Relaxed structures: Ti2MoN3

In Ti2MoN3, every Ti atom was replaced by V or Hf. Each began in the structure of Ti2MoN3, and the atoms and the lattice relaxed within its symmetry.

V2MoN3 (Immm), held on the lattice of Ti2MoN3, spin-polarized, relaxed in PBE:
{"group": "Immm", "cell": {"a": 2.99, "b": 4.271, "c": 9.16}, "sites": [["Mo", "2a", 0, 0, 0], ["N", "2d", 0, 0.5, 0], ["N", "4j", 0, 0.5, 0.322], ["V", "4i", 0, 0, 0.3449]]}
